K2CoGaF7 (Imma)

The starting structure is that of Na2MgAlF7 (Ima2), with Mg replaced by Co, Al replaced by Ga, and Na replaced by K.

Method
VASP relaxed the atoms and the lattice in PBE+U, with PBE PAW potentials (F, K_sv, Co, Ga_d), a 520 eV cutoff, Gaussian smearing of 0.05 eV, U = 3.32 eV on Co d and 4×4×4 k-points along the computed cell's own vectors. r2SCAN was run once at that geometry, with no U, from the same starting spins. The spins are collinear and spin–orbit coupling is left out, so no moment has an orbital part. An atom's moment is the part within a sphere round it, so the atoms' moments needn't add up to the cell's. In a test, such moments on V to Ni lay typically 0.2 to 0.4 μB from measured ordered moments. In a test, a search of spin orders like the one below ended with antiparallel spins for three in four known antiferromagnets, and with parallel ones for seven in eight ferromagnets.

Computing times, on virtual CPUs of a shared Intel Xeon server
Method | k-points | Work | Runs | Total CPU time
PBE+U (VASP) | 4×4×4 | 1 cell of 22 atoms, relaxed | 3 | 3.6 h
r2SCAN (VASP) | 4×4×4 | 1 cell of 22 atoms, fixed geometry | 1 | 2.7 h
A total includes any relaxation, mostly from another method's geometry, and further runs for band edges, spin states, other properties or references, whose cells and meshes can differ.

The PBE+U formation energy is against the pure elements, each relaxed by the same method but with no U on Co. It includes the fitted corrections of Wang et al. (2021) that the Materials Project uses: −0.462 eV for each F and −1.638 eV for each Co. In a test on known compounds, such values lay typically 0.05 eV per atom from measured enthalpies, and over 0.18 in one case of ten. It doesn't show whether the crystal is stable against other compounds.

Structure
The crystal is orthorhombic, Imma (No. 74), with a = 7.611 Å, b = 10.651 Å, c = 8.098 Å. These and the sites are of the conventional cell, and the computed one has 22 atoms.

Element | Site | Position | Spin moment in PBE+U (μB) | Spin moment in r2SCAN (μB)
F | 16j | 0.3144, 0.1149, 0.0715 | 0.02 | 0.02
F | 4e | 0, 1/4, 0.1525 | 0.06 | 0.07
F | 8h | 0, 0.0840, 0.7069 | 0.00 | 0.00
K | 4d | 1/4, 1/4, 3/4 | 0.00 | 0.00
K | 4a | 0, 0, 0 | 0.00 | 0.00
Co | 4c | 1/4, 1/4, 1/4 | 2.81 | 2.78
Ga | 4b | 0, 0, 1/2 | 0.01 | 0.01

Results
Property | Method and value
Net spin moment of the 22-atom cell | PBE+U gives 6.00 μB, r2SCAN gives 6.00 μB
Formation energy | PBE+U gives −2.890 eV/atom
Volume | PBE+U gives 14.92 Å³ per atom

In PBE+U the state given has parallel spins, and a gap at the computed k-points. Its spins started with sizes of 4 μB on Co. The crystal was first relaxed from a start with parallel spins, and one other pattern of signs was then tried at that geometry. The first state is the one given. The other had antiparallel spins that cancel, and lay 14 meV per atom of Co above it. An order that wasn't tried may lie lower. The relaxation kept the symmetry of the atoms and their starting spins. Any distortions of under 0.02 Å were then averaged out. The crystal started in the space group Ima2 and ended in Imma.